Relaxed structures: GaAlP2

In GaAlP2, every Ga atom was replaced by B or In. Each began in the structure of GaAlP2, and the atoms and the lattice relaxed within its symmetry.

GaAlP2 (P3m1), relaxed in RPBE (GPAW):
{"group": "P3m1", "cell": {"a": 3.929, "c": 6.456}, "sites": [["Al", "1b", "1/3", "2/3", 0.9992], ["Ga", "1c", "2/3", "1/3", 0.501], ["P", "1b", "1/3", "2/3", 0.3725], ["P", "1c", "2/3", "1/3", 0.8773]]}

GaAlP2 (P3m1), relaxed in r2SCAN+D4 (VASP):
{"group": "P3m1", "cell": {"a": 3.839, "c": 6.324}, "sites": [["Al", "1b", "1/3", "2/3", 0.9995], ["Ga", "1c", "2/3", "1/3", 0.5013], ["P", "1b", "1/3", "2/3", 0.3743], ["P", "1c", "2/3", "1/3", 0.8749]]}

BAlP2 (P3m1), relaxed in PBEsol (VASP):
{"group": "P3m1", "cell": {"a": 3.488, "c": 5.992}, "sites": [["Al", "1b", "1/3", "2/3", 0.0068], ["B", "1c", "2/3", "1/3", 0.505], ["P", "1b", "1/3", "2/3", 0.4032], ["P", "1c", "2/3", "1/3", 0.8349]]}

BAlP2 (P3m1), relaxed in RPBE (GPAW):
{"group": "P3m1", "cell": {"a": 3.548, "c": 6.053}, "sites": [["Al", "1b", "1/3", "2/3", 0.0048], ["B", "1c", "2/3", "1/3", 0.5061], ["P", "1b", "1/3", "2/3", 0.4023], ["P", "1c", "2/3", "1/3", 0.8368]]}

InAlP2 (P3m1), relaxed in RPBE (GPAW):
{"group": "P3m1", "cell": {"a": 4.07, "c": 6.701}, "sites": [["Al", "1b", "1/3", "2/3", 0.9997], ["In", "1c", "2/3", "1/3", 0.5023], ["P", "1b", "1/3", "2/3", 0.3576], ["P", "1c", "2/3", "1/3", 0.8904]]}

InAlP2 (P3m1), relaxed in r2SCAN+D4 (VASP):
{"group": "P3m1", "cell": {"a": 3.994, "c": 6.589}, "sites": [["Al", "1b", "1/3", "2/3", 0.9994], ["In", "1c", "2/3", "1/3", 0.5032], ["P", "1b", "1/3", "2/3", 0.3571], ["P", "1c", "2/3", "1/3", 0.8903]]}

InAlP2 (P3m1), held on the lattice of GaAlP2, relaxed in PBEsol (VASP):
{"group": "P3m1", "cell": {"a": 3.847, "c": 6.334}, "sites": [["Al", "1b", "1/3", "2/3", 0.9964], ["In", "1c", "2/3", "1/3", 0.5059], ["P", "1b", "1/3", "2/3", 0.3561], ["P", "1c", "2/3", "1/3", 0.8917]]}

InAlP2 (P3m1), held on the lattice of GaAlP2, relaxed in RPBE (GPAW):
{"group": "P3m1", "cell": {"a": 3.929, "c": 6.456}, "sites": [["Al", "1b", "1/3", "2/3", 0.9973], ["In", "1c", "2/3", "1/3", 0.5047], ["P", "1b", "1/3", "2/3", 0.3563], ["P", "1c", "2/3", "1/3", 0.8918]]}
